Relaxed structures: NbMo5

Biaxial strain was applied to NbMo5 in the (001) plane. Positive strain is tensile. Indices refer to the conventional cell of the ordered crystal (Cmmm). On the cubic axes of the simpler crystal in which Nb and Mo aren't told apart, (001) is of the type {110}. The atoms and the rest of the lattice relaxed, so that the only stress is the imposed one.

NbMo5 (Cmmm), -1% biaxial strain in the (001) plane, relaxed in PBEsol (VASP):
{"group": "Cmmm", "cell": {"a": 3.118, "b": 4.426, "c": 13.472}, "sites": [["Mo", "2c", 0, 0.5, 0.5], ["Mo", "4k", 0, 0, 0.3355], ["Mo", "4l", 0, 0.5, 0.1719], ["Nb", "2a", 0, 0, 0]]}

NbMo5 (Cmmm), +1% biaxial strain in the (001) plane, relaxed in PBEsol (VASP):
{"group": "Cmmm", "cell": {"a": 3.181, "b": 4.516, "c": 13.225}, "sites": [["Mo", "2c", 0, 0.5, 0.5], ["Mo", "4k", 0, 0, 0.3353], ["Mo", "4l", 0, 0.5, 0.1719], ["Nb", "2a", 0, 0, 0]]}

NbMo5 (Cmmm), +2% biaxial strain in the (001) plane, relaxed in PBEsol (VASP):
{"group": "Cmmm", "cell": {"a": 3.213, "b": 4.561, "c": 13.103}, "sites": [["Mo", "2c", 0, 0.5, 0.5], ["Mo", "4k", 0, 0, 0.3352], ["Mo", "4l", 0, 0.5, 0.1719], ["Nb", "2a", 0, 0, 0]]}

NbMo5 (Cmmm), +2% biaxial strain in the (001) plane, other dimensions held, relaxed in PBEsol (VASP):
{"group": "Cmmm", "cell": {"a": 3.213, "b": 4.561, "c": 13.347}, "sites": [["Mo", "2c", 0, 0.5, 0.5], ["Mo", "4k", 0, 0, 0.3354], ["Mo", "4l", 0, 0.5, 0.1723], ["Nb", "2a", 0, 0, 0]]}
